Crystal record: TlAlPAs (Cc)

This crystal was modelled from InAlPAs (Cc; itself made from InAs by substitution) by replacing In by Tl.

How was it computed?
VASP relaxed the cell in PBEsol, with PBE PAW potentials (Al, P, As, Tl_d), a 450 eV cutoff, Gaussian smearing of 0.02 eV. A copy was also relaxed with the machine-learned potential PET-OMat-S.

Computing times, on virtual CPUs of a shared server
Method | k-points | One run
PBEsol (VASP) | 5×5×4 | 2.1 min on 1 CPU
PET-OMat-S | n/a | under 1 s on 1 CPU
One run is the wall time to compute the 8-atom cell from scratch, at fixed geometry with those k-points, plus any analysis of its bands, orbitals and charges, which differs between methods.

Spin-orbit coupling is left out of the properties listed below, though the crystal holds Tl. The formation energy's elemental references include orthorhombic P.

Where are the atoms?
The crystal is monoclinic (Cc). Its primitive cell in POSCAR format:
TlAlPAs
1.0
-4.1266 -4.1254 -0.0132
-4.1266 4.1254 -0.0132
4.108 0 -5.7955
Al P As Tl
2 2 2 2
Direct
0.6232 0.3877 0.7498
0.3877 0.6232 0.2498
0.717 0.5001 0.4998
0.5001 0.717 0.9998
0.0001 0.2845 0.0002
0.2845 0.0001 0.5002
0.1229 0.8645 0.7501
0.8645 0.1229 0.2501

Al has 2 As at 2.46 and 2 P at 2.37 Å; Tl has 2 As at 2.68 and 2 P at 2.61 Å.

What is known of its stability?
At 0 K, PET-OMat-S finds no imaginary vibration in a supercell of 64 atoms.

What does the calculation predict?
Band gap (eV): PBEsol gives 0.40
Formation energy (eV/atom): PBEsol gives −0.151, PET-OMat-S gives −0.186
Volume per atom (Å³): PBEsol gives 24.72, PET-OMat-S gives 25.64
Bulk modulus (GPa): PET-OMat-S gives 57
Harmonic-mean electron mass (m_e): PBEsol gives 0.041
Harmonic-mean hole mass (m_e): PBEsol gives 0.09

In PBEsol the gap is direct; the valence edge is mainly As p and P p; the conduction edge is mainly Tl s, P s and As s.